Relaxed structures: Ga4TeSe3

One point defect at a time was put into Ga4TeSe3: Ga vacancy (site 1 of 4); Se vacancy (site 3 of 3); Te vacancy. The perfect cell has 32 atoms. Its lattice was held, and the atoms relaxed.

A neutral Se vacancy (site 3 of 3) in Ga4TeSe3 (P3m1), 32-atom cell, relaxed in PBE+D3(BJ):
{"group": "P3m1", "cell": {"a": 7.713, "c": 15.989}, "sites": [["Ga", "1b", "1/3", "2/3", 0.0688], ["Ga", "1b", "1/3", "2/3", 0.9149], ["Ga", "1c", "2/3", "1/3", 0.4369], ["Ga", "1c", "2/3", "1/3", 0.589], ["Ga", "3d", 0.1529, 0.3058, 0.5874], ["Ga", "3d", 0.1615, 0.3231, 0.4325], ["Ga", "3d", 0.3335, 0.1667, 0.9181], ["Ga", "3d", 0.3336, 0.1668, 0.0713], ["Se", "1c", "2/3", "1/3", 0.1431], ["Se", "1c", "2/3", "1/3", 0.8473], ["Se", "3d", 0.0034, 0.5017, 0.6553], ["Se", "3d", 0.1651, 0.3301, 0.8459], ["Se", "3d", 0.1676, 0.3352, 0.142], ["Te", "1a", 0, 0, 0.3378], ["Te", "3d", 0.5003, 0.0007, 0.3499]]}

A neutral Te vacancy in Ga4TeSe3 (P3m1), 32-atom cell, relaxed in PBE+D3(BJ):
{"group": "P3m1", "cell": {"a": 7.713, "c": 15.989}, "sites": [["Ga", "1b", "1/3", "2/3", 0.0773], ["Ga", "1b", "1/3", "2/3", 0.9236], ["Ga", "1c", "2/3", "1/3", 0.4275], ["Ga", "1c", "2/3", "1/3", 0.5793], ["Ga", "3d", 0.1421, 0.2842, 0.4267], ["Ga", "3d", 0.1611, 0.3222, 0.5815], ["Ga", "3d", 0.3338, 0.1669, 0.9211], ["Ga", "3d", 0.334, 0.167, 0.0743], ["Se", "1a", 0, 0, 0.6619], ["Se", "1c", "2/3", "1/3", 0.1461], ["Se", "1c", "2/3", "1/3", 0.8495], ["Se", "3d", 0.0011, 0.5005, 0.6492], ["Se", "3d", 0.1651, 0.3301, 0.1467], ["Se", "3d", 0.1676, 0.3352, 0.851], ["Te", "3d", 0.0044, 0.5022, 0.346]]}
